Relaxed structures from a DFT study of Cl on O's site in In2O3 (Ia-3)

They can include metastable forms, forms that only their symmetry keeps from distorting, and reference structures, such as a clean host or a free molecule. Many lattices were held, and may come from another functional.

A supercell with the defect (1 Cl, 32 In and 47 O atoms, charge +1), relaxed in r2SCAN:
80
Lattice="0 0 -10.1756 0 10.1756 0 10.1756 0 0" pbc="T T T"
In 2.545 2.889 -10.168
In 5.074 5.092 -10.17
In 7.617 7.296 -10.163
In 2.557 7.961 -10.173
In 7.584 2.193 -10.148
In 10.163 5.147 -10.129
O 3.664 1.336 -9.231
O 6.493 3.75 -9.193
O 1.441 6.437 -9.192
O 8.757 8.837 -9.23
O 4.131 8.732 -8.85
O 6.421 0.96 -8.762
O 9.203 1.425 -8.847
O 0.956 3.66 -8.837
O 6.061 6.503 -8.829
O 1.343 9.195 -8.764
O 3.734 4.111 -8.745
O 8.819 6.068 -8.72
In 5.11 2.557 -8.011
In 0.007 7.61 -8.005
In 2.916 10.142 -7.676
In 7.946 10.159 -7.667
In 2.201 5.1 -7.633
In 7.293 5.072 -7.614
In 0.001 2.53 -7.298
In 5.088 7.614 -7.294
O 1.4 0.958 -6.545
O 4.219 1.368 -6.507
O 8.844 4.09 -6.477
O 3.751 6.049 -6.512
O 9.132 8.65 -6.506
O 6.426 9.186 -6.521
O 6.066 3.642 -6.422
O 0.969 6.523 -6.418
O 8.766 1.292 -6.087
O 1.447 3.751 -6.089
O 6.517 6.417 -6.061
O 3.66 8.823 -6.069
In 2.774 2.297 -5.319
In 0 9.974 -5.303
In 7.649 2.866 -5.067
In -0.001 5.088 -5.065
In 5.114 5.1 -5.081
In 2.556 7.279 -5.089
In 7.602 7.955 -5.082
In 5.1 10.14 -5.085
O 6.503 1.337 -4.12
O 3.685 3.764 -4.131
O 8.751 6.453 -4.114
O 1.437 8.871 -4.129
Cl 0.808 1.672 -3.869
O 3.698 0.99 -3.722
O 6.424 4.113 -3.653
O 1.344 6.076 -3.655
O 4.118 6.52 -3.741
O 6.064 8.744 -3.738
O 8.85 9.22 -3.712
O 9.165 3.721 -3.648
In 5.085 2.548 -2.886
In 10.165 7.647 -2.886
In 7.308 0.007 -2.561
In 2.881 5.097 -2.542
In 7.938 5.14 -2.544
In 2.28 10.12 -2.511
In 5.104 7.618 -2.2
In 10.041 2.708 -1.916
O 8.812 1.005 -1.404
O 6.049 1.425 -1.356
O 4.093 3.666 -1.354
O 1.327 4.176 -1.37
O 6.414 6.069 -1.413
O 0.998 8.756 -1.357
O 3.782 9.183 -1.423
O 9.196 6.546 -1.332
O 1.419 1.358 -1.018
O 3.657 6.429 -0.972
O 6.535 8.842 -0.987
O 8.641 3.843 -0.844
In 0.004 10.173 -0.008
In 5.104 10.166 -0.011

A supercell with the defect (1 Cl, 64 In and 95 O atoms, charge +1), relaxed in r2SCAN:
160
Lattice="-10.1756 -10.1756 0 -10.1756 0 -10.1756 0 -10.1756 -10.1756" pbc="T T T"
O -11.6 -11.503 -19.401
O -14.304 -13.831 -19.002
O -16.623 -16.237 -18.92
In -13.076 -15.256 -17.8
In -12.412 -10.179 -17.843
In -15.279 -12.711 -17.461
In -10.166 -7.648 -17.477
O -16.126 -18.988 -16.678
O -16.614 -14.284 -16.688
O -11.228 -11.704 -16.677
O -13.936 -11.137 -16.69
O -8.77 -9.221 -16.715
O -14.313 -16.686 -16.601
O -18.895 -16.605 -16.267
O -11.576 -8.883 -16.259
O -13.848 -13.913 -16.237
In -17.57 -18.056 -15.492
In -10.177 -10.379 -15.478
In -12.729 -17.46 -15.263
In -15.246 -15.233 -15.253
In -10.183 -15.246 -15.266
In -17.813 -13.058 -15.263
In -12.762 -12.387 -15.247
In -10.17 -5.097 -15.234
O -13.86 -19.009 -14.292
O -16.657 -16.588 -14.304
O -11.61 -13.91 -14.286
O -8.736 -11.472 -14.303
O -13.827 -8.828 -14.292
Cl -9.37 -8.499 -14.039
O -11.145 -16.681 -13.927
O -16.237 -13.826 -13.915
O -14.295 -11.588 -13.916
O -11.5 -11.136 -13.882
O -6.483 -9.188 -13.894
O -13.915 -16.232 -13.831
O -19.004 -14.301 -13.828
O -8.835 -14.258 -13.835
O -11.189 -6.456 -13.811
In -15.262 -17.803 -13.061
In -10.185 -12.708 -13.059
In -17.464 -15.251 -12.712
In -12.373 -15.26 -12.717
In -13.047 -10.165 -12.734
In -7.9 -10.228 -12.677
In -2.885 -10.171 -12.718
In -12.418 -5.03 -12.718
In -10.175 -17.799 -12.386
In -15.255 -12.717 -12.375
In -5.08 -12.727 -12.373
In -10.309 -7.468 -12.077
O -11.524 -19.365 -11.61
O -8.836 -16.227 -11.608
O -13.918 -14.29 -11.601
O -6.398 -11.158 -11.584
O -16.602 -11.148 -11.612
O -11.536 -9.177 -11.568
O -11.144 -13.823 -11.513
O -19.373 -11.599 -11.521
O -9.185 -11.589 -11.528
O -14.293 -8.746 -11.524
O -4.127 -8.744 -11.522
O -6.08 -6.51 -11.531
O -8.845 -5.998 -11.536
O -11.159 -3.636 -11.51
O -11.603 -16.598 -11.153
O -13.816 -11.513 -11.16
O -8.755 -8.812 -11.182
O -16.684 -13.921 -11.145
O -6.526 -13.913 -11.145
O -3.662 -11.507 -11.145
O -11.708 -6.334 -11.008
In -7.638 -17.463 -10.183
In -15.257 -15.261 -10.174
In -10.18 -15.264 -10.178
In -5.109 -15.252 -10.167
In -12.719 -13.065 -10.169
In -17.801 -12.374 -10.193
In -7.625 -12.384 -10.152
In -15.258 -10.183 -10.196
In -10.171 -10.179 -10.165
In -5.078 -10.168 -10.163
In -2.544 -7.963 -10.186
In -7.625 -7.277 -10.157
In -12.735 -2.869 -10.165
In -12.768 -7.987 -10.134
In -10.184 -5.02 -10.123
O -8.76 -13.914 -9.203
O -11.595 -11.522 -9.204
O -16.681 -8.834 -9.224
O -6.521 -8.829 -9.207
O -13.861 -6.42 -9.191
O -3.659 -6.429 -9.203
O -8.725 -3.735 -9.189
O -9.211 -16.691 -8.839
O -14.281 -13.845 -8.83
O -16.217 -11.621 -8.849
O -6.061 -11.592 -8.828
O -8.83 -11.145 -8.751
O -3.754 -9.188 -8.758
O -11.144 -8.744 -8.833
O -0.977 -8.748 -8.841
O -9.212 -6.505 -8.825
O -8.835 -0.973 -8.758
O -11.516 -14.303 -8.735
O -13.92 -9.224 -8.749
O -6.427 -6.054 -8.746
O -11.536 -4.089 -8.729
In -10.18 -12.722 -7.966
In -15.244 -7.62 -8.015
In -5.086 -7.622 -7.967
In -10.164 -2.555 -8.011
In -17.43 -10.212 -7.677
In -7.984 -15.242 -7.645
In -12.369 -10.179 -7.626
In -7.294 -10.164 -7.626
In -7.966 -5.09 -7.615
In -2.871 -5.103 -7.617
In -10.184 -7.621 -7.282
In -5.073 -2.561 -7.292
O -13.908 -11.165 -6.517
O -8.838 -9.191 -6.515
O -1.321 -6.09 -6.47
O -11.531 -6.047 -6.515
O -6.419 -4.126 -6.51
O -9.217 -13.845 -6.419
O -11.136 -11.592 -6.432
O -6.065 -8.736 -6.432
O -4.089 -6.529 -6.423
O -9.196 -3.636 -6.426
O -6.524 -11.509 -6.056
O -11.612 -8.825 -6.058
O -8.758 -6.416 -6.052
O -3.648 -3.756 -6.054
O -6.505 -1.355 -6.068
In -12.706 -12.376 -5.094
In -10.175 -10.166 -5.086
In -5.095 -10.162 -5.089
In -7.637 -7.964 -5.086
In -2.518 -7.304 -5.062
In -5.08 -5.097 -5.087
In -7.614 -2.893 -5.085
In -5.069 -0.041 -5.079
O -8.752 -11.519 -4.115
O -6.523 -6.423 -4.116
O -1.418 -3.725 -4.115
O -11.521 -11.134 -3.664
O -6.428 -9.194 -3.661
O -9.202 -8.745 -3.747
O -3.757 -6.055 -3.655
O -6.056 -3.659 -3.74
O -4.108 -1.437 -3.737
In -10.177 -12.708 -2.885
In -5.093 -7.623 -2.884
In -7.971 -10.171 -2.55
In -7.295 -5.082 -2.546
O -3.763 -4.1 -1.409
O -6.062 -6.505 -1.339
O -8.751 -8.828 -0.98
In -10.177 -10.166 -0.014

A supercell with the defect (1 Cl, 32 In and 47 O atoms, charge +1), relaxed in HSE06:
80
Lattice="0 0 -10.1514 0 10.1514 0 10.1514 0 0" pbc="T T T"
In 7.566 2.195 -10.119
In 2.539 2.892 -10.14
In 5.062 5.089 -10.142
In 10.14 5.142 -10.1
In 7.599 7.287 -10.137
In 2.55 7.95 -10.144
O 3.655 1.343 -9.202
O 6.476 3.748 -9.166
O 1.435 6.431 -9.163
O 8.736 8.824 -9.201
O 9.18 1.428 -8.821
O 0.957 3.66 -8.81
O 6.048 6.497 -8.804
O 4.117 8.723 -8.823
O 6.406 0.968 -8.738
O 3.725 4.109 -8.722
O 8.798 6.063 -8.698
O 1.339 9.18 -8.74
In 5.097 2.56 -7.988
In 0.006 7.6 -7.982
In 2.907 10.128 -7.652
In 2.196 5.096 -7.611
In 7.274 5.07 -7.593
In 7.928 10.144 -7.644
In 0.001 2.532 -7.275
In 5.076 7.606 -7.272
O 1.394 0.963 -6.521
O 4.202 1.379 -6.485
O 8.823 4.088 -6.457
O 3.741 6.047 -6.492
O 9.112 8.641 -6.485
O 6.412 9.172 -6.5
O 6.054 3.646 -6.404
O 0.969 6.514 -6.4
O 8.744 1.3 -6.071
O 1.445 3.749 -6.072
O 3.653 8.812 -6.052
O 6.5 6.412 -6.044
In 2.765 2.3 -5.297
In 10.146 9.961 -5.282
In 7.629 2.871 -5.052
In 5.102 5.098 -5.065
In 10.15 5.085 -5.05
In 2.55 7.271 -5.074
In 7.583 7.945 -5.066
In 5.087 10.126 -5.07
O 6.487 1.344 -4.104
O 3.68 3.763 -4.118
O 8.73 6.445 -4.099
O 1.431 8.859 -4.114
Cl 0.807 1.673 -3.854
O 3.687 0.997 -3.707
O 4.106 6.512 -3.727
O 6.05 8.734 -3.726
O 8.826 9.201 -3.697
O 9.143 3.72 -3.638
O 6.41 4.112 -3.642
O 1.342 6.071 -3.644
In 5.074 2.552 -2.876
In 10.141 7.635 -2.875
In 7.287 0.016 -2.55
In 2.875 5.094 -2.532
In 7.922 5.135 -2.534
In 2.274 10.101 -2.499
In 5.092 7.609 -2.19
In 10.018 2.709 -1.908
O 8.789 1.013 -1.394
O 1.324 4.172 -1.361
O 6.4 6.065 -1.406
O 3.771 9.168 -1.414
O 6.035 1.43 -1.348
O 4.081 3.668 -1.349
O 9.173 6.535 -1.326
O 0.996 8.743 -1.35
O 1.414 1.363 -1.014
O 3.649 6.423 -0.967
O 6.517 8.829 -0.982
O 8.626 3.838 -0.841
In 0.003 0.005 -0.003
In 5.091 0 -0.006

A supercell with the defect (1 Cl, 32 In and 47 O atoms, charge +1), relaxed in PBEsol:
80
Lattice="0 0 -10.1698 0 10.1698 0 10.1698 0 0" pbc="T T T"
In 2.543 2.899 -10.158
In 5.071 5.098 -10.16
In 7.613 7.299 -10.154
In 2.554 7.968 -10.165
In 7.58 2.198 -10.137
In 10.158 5.152 -10.118
O 3.663 1.345 -9.22
O 6.489 3.757 -9.184
O 1.44 6.442 -9.181
O 8.754 8.841 -9.219
O 6.416 0.969 -8.752
O 9.196 1.431 -8.836
O 0.957 3.667 -8.826
O 6.059 6.506 -8.819
O 4.127 8.738 -8.841
O 1.342 9.198 -8.758
O 3.732 4.117 -8.738
O 8.813 6.075 -8.713
In 5.105 2.565 -8.003
In 0.008 7.614 -7.998
In 2.915 10.146 -7.668
In 7.944 10.163 -7.657
In 2.198 5.104 -7.623
In 7.287 5.077 -7.606
In 0.002 2.535 -7.286
In 5.085 7.619 -7.284
O 1.399 0.966 -6.533
O 4.215 1.374 -6.499
O 8.839 4.094 -6.467
O 3.749 6.055 -6.503
O 9.123 8.653 -6.498
O 6.423 9.189 -6.51
O 6.065 3.65 -6.414
O 0.969 6.524 -6.411
O 8.763 1.3 -6.078
O 1.444 3.756 -6.08
O 6.512 6.422 -6.055
O 3.66 8.826 -6.063
In 2.771 2.301 -5.308
In 0 9.975 -5.295
In 7.645 2.875 -5.059
In -0.001 5.093 -5.057
In 5.112 5.105 -5.075
In 2.555 7.282 -5.083
In 7.596 7.96 -5.073
In 5.095 10.142 -5.077
O 6.497 1.345 -4.112
O 3.685 3.771 -4.123
O 8.747 6.456 -4.107
O 1.435 8.874 -4.12
Cl 0.801 1.68 -3.868
O 3.693 1.001 -3.718
O 4.115 6.523 -3.735
O 6.061 8.749 -3.731
O 8.843 9.221 -3.707
O 9.162 3.726 -3.643
O 6.422 4.118 -3.649
O 1.343 6.083 -3.65
In 5.082 2.556 -2.882
In 10.159 7.651 -2.882
In 7.301 0.016 -2.555
In 2.881 5.104 -2.537
In 7.936 5.145 -2.538
In 2.273 10.126 -2.507
In 5.1 7.623 -2.193
In 10.036 2.715 -1.911
O 8.806 1.013 -1.396
O 6.047 1.431 -1.351
O 4.089 3.675 -1.35
O 1.329 4.182 -1.362
O 6.411 6.075 -1.406
O 0.996 8.762 -1.353
O 3.777 9.187 -1.418
O 9.191 6.548 -1.327
O 1.416 1.368 -1.017
O 3.657 6.435 -0.969
O 6.529 8.845 -0.983
O 8.635 3.851 -0.84
In 0.004 0.008 -0.004
In 5.1 0 -0.007
